Hexagonal MoNi2Al from first principles

This crystal was built from NbNi2Al (P63/mmc) by replacing Nb by Mo.

Method
Structure relaxed by r2SCAN in our DFT code. Also run on that structure: the hybrid HSE06 (our DFT code). Relaxed separately: PBEsol (our DFT code).

Computing times, on virtual CPUs of a shared AMD EPYC server
Method | k-points | One run
r2SCAN (our DFT code) | 11×11×5 | 34 s on 1 CPU
PBEsol (our DFT code) | 11×11×5 | 27 s on 1 CPU
OFR2 (VASP) | 11×11×5 | not given
SCAN (GPAW) | 11×11×5 | not given
HSE06 (our DFT code) | 9×9×4 | 28 s on 6 CPUs
One run is the wall time to compute the 8-atom cell from scratch, at fixed geometry with those k-points, plus any analysis of its bands, orbitals and charges, which differs between methods.

The properties listed below are for a state with no moment on Ni. HSE06 tends to make a metal's bands too wide and its moments too large, so a GGA is often nearer to measurement. The density of states is a broadened average over interpolated bands, and can be 20% or more from the value at the Fermi level itself.

Properties
Property | Method and value
Formation energy (eV/atom) | r2SCAN gives −0.183, PBEsol gives −0.209
Volume per atom (Å³) | r2SCAN gives 12.83, PBEsol gives 12.71
Bulk modulus (GPa) | PBEsol gives 212
Density of states at E_F (states/eV per atom) | r2SCAN gives 0.87, HSE06 gives 0.52, PBEsol gives 0.91
Shear modulus (GPa) | PBEsol gives 93

It has no band gap in r2SCAN, and the states at the Fermi level are mainly Ni d and Mo d. It has none in HSE06 either. The machine-learned potential SevenNet-0 disagrees on the shear modulus, giving 43 GPa.

Stability
At 0 K, r2SCAN finds no imaginary vibration in a supercell of 256 atoms, though the machine-learned potential SevenNet-0 finds it unstable, with imaginary vibration in a supercell of 32 atoms (down to 30i cm⁻¹).

Structure
The crystal is hexagonal (P63/mmc). Its primitive cell in JSON:
{"lattice_angstrom": [[3.9813, 0.0, 0.0], [-1.9907, 3.4479, 0.0], [0.0, 0.0, 7.4742]], "species": ["Al", "Al", "Ni", "Ni", "Ni", "Ni", "Mo", "Mo"], "fractional": [[0.0, 0.0, 0.0], [0.0, 0.0, 0.5], [0.3333, 0.6667, 0.5871], [0.6667, 0.3333, 0.4129], [0.6667, 0.3333, 0.0871], [0.3333, 0.6667, 0.9129], [0.3333, 0.6667, 0.25], [0.6667, 0.3333, 0.75]]}